Relaxed structures: Si

In pure Si, one Si atom in 64 was replaced by Be, Cr or Pd. All runs used one cell of 64 atoms, in which the atoms and the lattice relaxed.

Be substituting for Si in Si (Ia-3), 1 in 64, relaxed in r2SCAN:
{"group": "R3", "cell": {"a": 18.789, "c": 11.434}, "sites": [["Be", "3a", 0, 0, 0.869], ["Si", "3a", 0, 0, 0.1413], ["Si", "3a", 0, 0, 0.3474], ["Si", "3a", 0, 0, 0.6686], ["Si", "9b", 0.0008, 0.5004, 0.6472], ["Si", "9b", 0.0008, 0.5007, 0.1492], ["Si", "9b", 0.0124, 0.1267, 0.8774], ["Si", "9b", 0.0158, 0.1325, 0.3814], ["Si", "9b", 0.0158, 0.6328, 0.3834], ["Si", "9b", 0.0167, 0.6332, 0.8837], ["Si", "9b", 0.0339, 0.2168, 0.2154], ["Si", "9b", 0.0341, 0.2168, 0.7172], ["Si", "9b", 0.0493, 0.8503, 0.4519], ["Si", "9b", 0.0497, 0.3493, 0.95], ["Si", "9b", 0.0499, 0.3492, 0.4502], ["Si", "9b", 0.0507, 0.8531, 0.9479], ["Si", "9b", 0.1315, 0.1155, 0.6204], ["Si", "9b", 0.1336, 0.1163, 0.1157], ["Si", "9b", 0.1504, 0.7007, 0.4509], ["Si", "9b", 0.1515, 0.7011, 0.9506], ["Si", "9b", 0.1665, 0.833, 0.1841], ["Si", "9b", 0.1667, 0.3338, 0.6858], ["Si", "9b", 0.1818, 0.4666, 0.7126], ["Si", "9b", 0.1831, 0.4673, 0.2163]]}

Be substituting for Si in Si (Ia-3), 1 in 64, relaxed in PBEsol:
{"group": "R3", "cell": {"a": 18.666, "c": 11.33}, "sites": [["Be", "3a", 0, 0, 0.8899], ["Si", "3a", 0, 0, 0.115], ["Si", "3a", 0, 0, 0.3304], ["Si", "3a", 0, 0, 0.6885], ["Si", "9b", 0.0013, 0.501, 0.6449], ["Si", "9b", 0.0022, 0.5014, 0.1488], ["Si", "9b", 0.0115, 0.1254, 0.8763], ["Si", "9b", 0.0137, 0.6315, 0.3828], ["Si", "9b", 0.0147, 0.1307, 0.3767], ["Si", "9b", 0.0165, 0.6328, 0.8841], ["Si", "9b", 0.0341, 0.2153, 0.7152], ["Si", "9b", 0.0348, 0.2187, 0.2148], ["Si", "9b", 0.0486, 0.8514, 0.455], ["Si", "9b", 0.0486, 0.3468, 0.9509], ["Si", "9b", 0.05, 0.8521, 0.9476], ["Si", "9b", 0.0504, 0.3491, 0.4499], ["Si", "9b", 0.129, 0.1144, 0.6249], ["Si", "9b", 0.1348, 0.1172, 0.1164], ["Si", "9b", 0.15, 0.7018, 0.4508], ["Si", "9b", 0.1529, 0.7015, 0.9538], ["Si", "9b", 0.1663, 0.3337, 0.6889], ["Si", "9b", 0.1673, 0.8322, 0.185], ["Si", "9b", 0.1797, 0.4661, 0.7118], ["Si", "9b", 0.1845, 0.469, 0.2136]]}

Be substituting for Si in Si (Ia-3), 1 in 64, relaxed in r2SCAN+rVV10:
{"group": "R3", "cell": {"a": 18.754, "c": 11.412}, "sites": [["Be", "3a", 0, 0, 0.1206], ["Si", "3a", 0, 0, 0.3901], ["Si", "3a", 0, 0, 0.5969], ["Si", "3a", 0, 0, 0.9197], ["Si", "9b", 0.0008, 0.5004, 0.897], ["Si", "9b", 0.0009, 0.5007, 0.399], ["Si", "9b", 0.0121, 0.1265, 0.1272], ["Si", "9b", 0.0156, 0.1324, 0.6312], ["Si", "9b", 0.0157, 0.6327, 0.6333], ["Si", "9b", 0.0166, 0.6332, 0.1337], ["Si", "9b", 0.034, 0.2168, 0.4653], ["Si", "9b", 0.0341, 0.2167, 0.9671], ["Si", "9b", 0.0492, 0.8503, 0.7021], ["Si", "9b", 0.0497, 0.3491, 0.2001], ["Si", "9b", 0.0499, 0.349, 0.7003], ["Si", "9b", 0.0507, 0.853, 0.1979], ["Si", "9b", 0.1313, 0.1155, 0.8706], ["Si", "9b", 0.1336, 0.1164, 0.3657], ["Si", "9b", 0.1505, 0.7008, 0.7009], ["Si", "9b", 0.1517, 0.7012, 0.2008], ["Si", "9b", 0.1666, 0.833, 0.4343], ["Si", "9b", 0.1667, 0.3338, 0.9361], ["Si", "9b", 0.1816, 0.4665, 0.9624], ["Si", "9b", 0.1831, 0.4673, 0.4661]]}

Cr substituting for Si in Si (Ia-3), 1 in 64, spin-polarized, relaxed in r2SCAN:
{"group": "R3", "cell": {"a": 18.823, "c": 11.446}, "sites": [["Cr", "3a", 0, 0, 0.1521], ["Si", "3a", 0, 0, 0.3909], ["Si", "3a", 0, 0, 0.5945], ["Si", "3a", 0, 0, 0.9379], ["Si", "9b", 0.0012, 0.5008, 0.3985], ["Si", "9b", 0.0018, 0.5012, 0.8964], ["Si", "9b", 0.0114, 0.1339, 0.1254], ["Si", "9b", 0.0157, 0.633, 0.6329], ["Si", "9b", 0.0161, 0.1325, 0.6306], ["Si", "9b", 0.0169, 0.6332, 0.1332], ["Si", "9b", 0.0336, 0.2187, 0.9621], ["Si", "9b", 0.0347, 0.217, 0.4652], ["Si", "9b", 0.0489, 0.8507, 0.7032], ["Si", "9b", 0.049, 0.348, 0.6989], ["Si", "9b", 0.0494, 0.8535, 0.1965], ["Si", "9b", 0.0506, 0.3496, 0.1983], ["Si", "9b", 0.1298, 0.1141, 0.8726], ["Si", "9b", 0.1347, 0.1162, 0.365], ["Si", "9b", 0.1502, 0.7011, 0.6995], ["Si", "9b", 0.1513, 0.7012, 0.2014], ["Si", "9b", 0.1664, 0.833, 0.9346], ["Si", "9b", 0.1665, 0.8327, 0.4327], ["Si", "9b", 0.1799, 0.4646, 0.9634], ["Si", "9b", 0.1849, 0.4678, 0.4645]]}

Cr substituting for Si in Si (Ia-3), 1 in 64, spin-polarized, relaxed in PBEsol:
{"group": "R3", "cell": {"a": 18.663, "c": 11.359}, "sites": [["Cr", "3a", 0, 0, 0.1659], ["Si", "3a", 0, 0, 0.3926], ["Si", "3a", 0, 0, 0.5969], ["Si", "3a", 0, 0, 0.9531], ["Si", "9b", 0.001, 0.5011, 0.6037], ["Si", "9b", 0.0019, 0.5013, 0.3977], ["Si", "9b", 0.0044, 0.5026, 0.8937], ["Si", "9b", 0.0048, 0.1264, 0.1206], ["Si", "9b", 0.0151, 0.633, 0.6337], ["Si", "9b", 0.0154, 0.1322, 0.6285], ["Si", "9b", 0.0168, 0.633, 0.1342], ["Si", "9b", 0.0335, 0.2164, 0.9604], ["Si", "9b", 0.0352, 0.2173, 0.4635], ["Si", "9b", 0.0477, 0.8499, 0.7043], ["Si", "9b", 0.0489, 0.8574, 0.195], ["Si", "9b", 0.0496, 0.3478, 0.1985], ["Si", "9b", 0.0497, 0.3481, 0.6986], ["Si", "9b", 0.1273, 0.1136, 0.8746], ["Si", "9b", 0.1352, 0.1149, 0.3648], ["Si", "9b", 0.1517, 0.7021, 0.7002], ["Si", "9b", 0.1535, 0.7033, 0.2026], ["Si", "9b", 0.1665, 0.8323, 0.433], ["Si", "9b", 0.1767, 0.4629, 0.96], ["Si", "9b", 0.1857, 0.4685, 0.4627]]}

Cr substituting for Si in Si (Ia-3), 1 in 64, spin-polarized, relaxed in r2SCAN+rVV10:
{"group": "R3", "cell": {"a": 18.785, "c": 11.425}, "sites": [["Cr", "3a", 0, 0, 0.9037], ["Si", "3a", 0, 0, 0.1413], ["Si", "3a", 0, 0, 0.3451], ["Si", "3a", 0, 0, 0.6893], ["Si", "9b", 0.0013, 0.5008, 0.1483], ["Si", "9b", 0.002, 0.5013, 0.646], ["Si", "9b", 0.0109, 0.1333, 0.8748], ["Si", "9b", 0.0156, 0.633, 0.3828], ["Si", "9b", 0.0159, 0.1324, 0.3805], ["Si", "9b", 0.0168, 0.6331, 0.8832], ["Si", "9b", 0.0336, 0.2186, 0.7119], ["Si", "9b", 0.0348, 0.2169, 0.215], ["Si", "9b", 0.0487, 0.8506, 0.4534], ["Si", "9b", 0.049, 0.3478, 0.449], ["Si", "9b", 0.0493, 0.8537, 0.9464], ["Si", "9b", 0.0505, 0.3495, 0.9482], ["Si", "9b", 0.1295, 0.114, 0.6227], ["Si", "9b", 0.1347, 0.1161, 0.1151], ["Si", "9b", 0.1503, 0.7012, 0.4495], ["Si", "9b", 0.1515, 0.7014, 0.9516], ["Si", "9b", 0.1663, 0.833, 0.6849], ["Si", "9b", 0.1665, 0.8326, 0.1828], ["Si", "9b", 0.1797, 0.4645, 0.7131], ["Si", "9b", 0.1848, 0.4677, 0.2143]]}

Pd substituting for Si in Si (Ia-3), 1 in 64, relaxed in r2SCAN:
{"group": "R3", "cell": {"a": 18.82, "c": 11.441}, "sites": [["Pd", "3a", 0, 0, 0.1357], ["Si", "3a", 0, 0, 0.3845], ["Si", "3a", 0, 0, 0.5905], ["Si", "3a", 0, 0, 0.9314], ["Si", "9b", 0.0007, 0.5005, 0.8972], ["Si", "9b", 0.0011, 0.5006, 0.3984], ["Si", "9b", 0.013, 0.1337, 0.128], ["Si", "9b", 0.0156, 0.6331, 0.6334], ["Si", "9b", 0.0158, 0.132, 0.6302], ["Si", "9b", 0.0174, 0.6335, 0.1342], ["Si", "9b", 0.0341, 0.2177, 0.9626], ["Si", "9b", 0.0346, 0.2174, 0.4659], ["Si", "9b", 0.0494, 0.8511, 0.7029], ["Si", "9b", 0.0499, 0.3492, 0.6991], ["Si", "9b", 0.0499, 0.8525, 0.1976], ["Si", "9b", 0.0501, 0.349, 0.1988], ["Si", "9b", 0.1307, 0.1156, 0.8726], ["Si", "9b", 0.1344, 0.1163, 0.3655], ["Si", "9b", 0.15, 0.7008, 0.7009], ["Si", "9b", 0.152, 0.7012, 0.2016], ["Si", "9b", 0.1662, 0.8328, 0.9346], ["Si", "9b", 0.1663, 0.8325, 0.4339], ["Si", "9b", 0.1803, 0.4646, 0.9638], ["Si", "9b", 0.1851, 0.4683, 0.4648]]}

Pd substituting for Si in Si (Ia-3), 1 in 64, relaxed in PBEsol:
{"group": "R3", "cell": {"a": 18.69, "c": 11.36}, "sites": [["Pd", "3a", 0, 0, 0.893], ["Si", "3a", 0, 0, 0.1252], ["Si", "3a", 0, 0, 0.3346], ["Si", "3a", 0, 0, 0.6859], ["Si", "9b", 0.0007, 0.5015, 0.3538], ["Si", "9b", 0.0011, 0.5004, 0.1478], ["Si", "9b", 0.002, 0.5018, 0.6452], ["Si", "9b", 0.008, 0.1304, 0.8758], ["Si", "9b", 0.0146, 0.131, 0.3777], ["Si", "9b", 0.0159, 0.6336, 0.3848], ["Si", "9b", 0.0171, 0.6333, 0.8852], ["Si", "9b", 0.0346, 0.216, 0.7105], ["Si", "9b", 0.0348, 0.2185, 0.216], ["Si", "9b", 0.049, 0.3462, 0.9504], ["Si", "9b", 0.0494, 0.8509, 0.4535], ["Si", "9b", 0.0501, 0.3495, 0.4492], ["Si", "9b", 0.0503, 0.8553, 0.9472], ["Si", "9b", 0.1287, 0.116, 0.6235], ["Si", "9b", 0.135, 0.1159, 0.1162], ["Si", "9b", 0.1526, 0.702, 0.4525], ["Si", "9b", 0.1537, 0.7023, 0.9533], ["Si", "9b", 0.1665, 0.8322, 0.185], ["Si", "9b", 0.1772, 0.4625, 0.7131], ["Si", "9b", 0.186, 0.4689, 0.213]]}

Pd substituting for Si in Si (Ia-3), 1 in 64, relaxed in r2SCAN+rVV10:
{"group": "R3", "cell": {"a": 18.784, "c": 11.419}, "sites": [["Pd", "3a", 0, 0, 0.1369], ["Si", "3a", 0, 0, 0.3834], ["Si", "3a", 0, 0, 0.59], ["Si", "3a", 0, 0, 0.932], ["Si", "9b", 0.0008, 0.5006, 0.8968], ["Si", "9b", 0.0011, 0.5006, 0.3983], ["Si", "9b", 0.0125, 0.1334, 0.1277], ["Si", "9b", 0.0155, 0.633, 0.6335], ["Si", "9b", 0.0156, 0.1318, 0.63], ["Si", "9b", 0.0172, 0.6335, 0.1342], ["Si", "9b", 0.0342, 0.2175, 0.9624], ["Si", "9b", 0.0347, 0.2174, 0.4658], ["Si", "9b", 0.0494, 0.851, 0.7031], ["Si", "9b", 0.0498, 0.3491, 0.6991], ["Si", "9b", 0.0499, 0.8527, 0.1976], ["Si", "9b", 0.0499, 0.3487, 0.1989], ["Si", "9b", 0.1304, 0.1156, 0.8727], ["Si", "9b", 0.1344, 0.1164, 0.3657], ["Si", "9b", 0.1503, 0.701, 0.7011], ["Si", "9b", 0.1522, 0.7013, 0.2019], ["Si", "9b", 0.1661, 0.8328, 0.935], ["Si", "9b", 0.1663, 0.8325, 0.434], ["Si", "9b", 0.18, 0.4645, 0.9637], ["Si", "9b", 0.1851, 0.4683, 0.4646]]}

Pd substituting for Si in Si (Ia-3), 1 in 64, relaxed in HSE06:
{"group": "R3", "cell": {"a": 18.748, "c": 11.4}, "sites": [["Pd", "3a", 0, 0, 0.1391], ["Si", "3a", 0, 0, 0.3861], ["Si", "3a", 0, 0, 0.592], ["Si", "3a", 0, 0, 0.934], ["Si", "9b", 0.0012, 0.5006, 0.8967], ["Si", "9b", 0.0013, 0.5008, 0.3982], ["Si", "9b", 0.0123, 0.1334, 0.1268], ["Si", "9b", 0.0153, 0.6329, 0.6336], ["Si", "9b", 0.0157, 0.1319, 0.6298], ["Si", "9b", 0.0172, 0.6335, 0.1344], ["Si", "9b", 0.0344, 0.2174, 0.9613], ["Si", "9b", 0.0351, 0.2174, 0.4655], ["Si", "9b", 0.049, 0.8509, 0.7035], ["Si", "9b", 0.0495, 0.8527, 0.1977], ["Si", "9b", 0.0499, 0.3488, 0.1982], ["Si", "9b", 0.0501, 0.3492, 0.6986], ["Si", "9b", 0.1304, 0.1156, 0.8735], ["Si", "9b", 0.1343, 0.1162, 0.3661], ["Si", "9b", 0.1502, 0.7011, 0.7013], ["Si", "9b", 0.1524, 0.7017, 0.202], ["Si", "9b", 0.166, 0.8327, 0.9348], ["Si", "9b", 0.1662, 0.8323, 0.4339], ["Si", "9b", 0.1799, 0.4644, 0.963], ["Si", "9b", 0.1852, 0.4684, 0.4641]]}
